Tetragonal Ti5WIr4 from first principles

Ti5WIr4 was built from Ti5WRu4 (P4/mmm) by replacing Ru by Ir.

How was it computed?
PBEsol: plane-wave DFT (VASP), gave the structure
MACE-MPA-0: machine-learned potential, relaxed for itself

Computing times, on virtual CPUs of a shared Intel Xeon server
Method | k-points | One run
PBEsol (VASP) | 11×11×2 | 3.1 min on 2 CPUs
r2SCAN (VASP) | 11×11×2 | 10 min on 2 CPUs
MACE-MPA-0 | n/a | under 1 s on 1 CPU
One run is the wall time to compute the 10-atom cell from scratch, at fixed geometry with those k-points, plus any analysis of its bands, orbitals and charges, which differs between methods.

A machine-learned potential finds that this structure, once disturbed, distorts and gains at least 12 meV per atom. The density of states is a broadened average over interpolated bands, and can be 20% or more from the value at the Fermi level itself.

What does the calculation predict?
Formation energy (eV/atom): PBEsol gives −0.695, MACE-MPA-0 gives −0.698
Volume per atom (Å³): PBEsol gives 14.80, MACE-MPA-0 gives 15.19
Density of states at E_F (states/eV per atom): PBEsol gives 0.96

It has no band gap in PBEsol, and the states at the Fermi level are mainly Ti d and Ir d.

What is known of its stability?
At 0 K, MACE-MPA-0 finds it unstable against strain.

Where are the atoms?
{"space_group": "P4/mmm (No. 123)", "abc_angstrom": [3.134, 3.134, 15.065], "angles": [90, 90, 90], "sites": [["Ti", "1a", 0, 0, 0], ["Ti", "2g", 0, 0, 0.1977], ["Ti", "2g", 0, 0, 0.4], ["Ir", "2h", 0.5, 0.5, 0.0979], ["Ir", "2h", 0.5, 0.5, 0.294], ["W", "1d", 0.5, 0.5, 0.5]]}